Computed properties of TiCo2PdSi8 (P4/mmm)

TiCo2PdSi8 was built from RuCo2NiSi8 (P4/mmm; itself made from NiSi2 by substitution) by replacing Ni by Pd, then replacing Ru by Ti.

VASP relaxed the cell in PBE, with PBE PAW potentials (Si, Ti_sv, Co, Pd), a 450 eV cutoff, Gaussian smearing of 0.1 eV. That geometry also served for r2SCAN (GPAW). A copy was also relaxed with the machine-learned potential MACE-MPA-0.

Computing times, on virtual CPUs of a shared server
Method | k-points | One run
PBE (VASP) | 8×8×3 | not given
r2SCAN (GPAW) | 8×8×3 | 3.9 min on 8 CPUs
MACE-MPA-0 | n/a | under 1 s on 1 CPU
One run is the wall time to compute the 12-atom cell from scratch, at fixed geometry with those k-points, plus any analysis of its bands, orbitals and charges, which differs between methods.

The density of states is a broadened average over interpolated bands, and can be 20% or more from the value at the Fermi level itself. The properties listed below are for a state with no moment on Co.

The crystal is tetragonal, P4/mmm (No. 123), with a = 3.661 Å, c = 13.036 Å. Its sites are Si 4i (0, 1/2, 0.3520), 4i (0, 1/2, 0.1347); Co 2g (0, 0, 0.2380); Pd 1c (1/2, 1/2, 0); Ti 1d (1/2, 1/2, 1/2).

At 0 K, MACE-MPA-0 finds no imaginary vibration in a supercell of 48 atoms.

Formation energy (eV/atom): PBE gives −0.359, MACE-MPA-0 gives −0.344
Volume per atom (Å³): PBE gives 14.56, MACE-MPA-0 gives 14.49
Bulk modulus (GPa): MACE-MPA-0 gives 143
Density of states within 0.4 eV of E_F (states/eV per atom): PBE gives 0.33, r2SCAN gives 0.28

It has no band gap in PBE.